Relaxed structures: AlP

In AlP, one Al atom in 16 was replaced by Si, Ga or In. All runs used one cell of 32 atoms, in which the atoms and the lattice relaxed.

Si substituting for Al in AlP (F-43m), 1 in 16, relaxed in PBEsol (VASP):
{"group": "I-43m", "cell": {"a": 10.901}, "sites": [["Al", "6b", 0, 0, 0.5], ["Al", "24g", 0.0023, 0.2494, 0.7506], ["P", "8c", 0.1208, 0.1208, 0.1208], ["P", "24g", 0.1242, 0.374, 0.374], ["Si", "2a", 0, 0, 0]]}

In substituting for Al in AlP (F-43m), 1 in 16, relaxed in PBEsol (VASP):
{"group": "I-43m", "cell": {"a": 10.989}, "sites": [["Al", "6b", 0, 0, 0.5], ["Al", "24g", 0.0002, 0.252, 0.252], ["In", "2a", 0, 0, 0], ["P", "8c", 0.1322, 0.1322, 0.1322], ["P", "24g", 0.1239, 0.1239, 0.6255]]}
